Nb3CrC3 (R3m)

Nb3CrC3 was derived from Nb3VC3 (R3m; itself made from Nb4C3 by substitution) by replacing V by Cr.

Method
Structure relaxed by r2SCAN in the program VASP. Relaxed separately: PBEsol (VASP) and the machine-learned potential MACE-MPA-0.

Computing times, on virtual CPUs of a shared Intel Xeon server
Method | k-points | One run
r2SCAN (VASP) | 13×13×13 | 3.8 min on 6 CPUs
PBEsol (VASP) | 13×13×13 | 2.7 min on 4 CPUs
MS-PBEl (VASP) | 13×13×13 | 11 min on 2 CPUs
MACE-MPA-0 | n/a | under 1 s on 1 CPU
One run is the wall time to compute the 7-atom cell from scratch, at fixed geometry with those k-points, plus any analysis of its bands, orbitals and charges, which differs between methods.

The properties listed below are for a state with no moment on Cr. The formation energy's elemental references include diamond-cubic C. The density of states is a broadened average over interpolated bands, and can be 20% or more from the value at the Fermi level itself.

Structure
Trigonal, R3m (No. 160, hexagonal axes), with a = 3.098 Å, c = 29.215 Å
C 3a (0, 0, 0.7560), 3a (0, 0, 0.9989), 3a (0, 0, 0.2389)
Cr 3a (0, 0, 0.8772)
Nb 3a (0, 0, 0.6196), 3a (0, 0, 0.3783), 3a (0, 0, 0.1312)

Properties
Formation energy (eV/atom): r2SCAN gives −0.514, PBEsol gives −0.525, MACE-MPA-0 gives −0.456
Volume per atom (Å³): r2SCAN gives 11.56, PBEsol gives 11.31, MACE-MPA-0 gives 11.57
Bulk modulus (GPa): MACE-MPA-0 gives 302
Density of states at E_F (states/eV per atom): r2SCAN gives 0.27, PBEsol gives 0.30

It has no band gap in r2SCAN, and the states at the Fermi level are mainly Cr d and Nb d.

Stability
At 0 K, MACE-MPA-0 finds no imaginary vibration in a supercell of 28 atoms.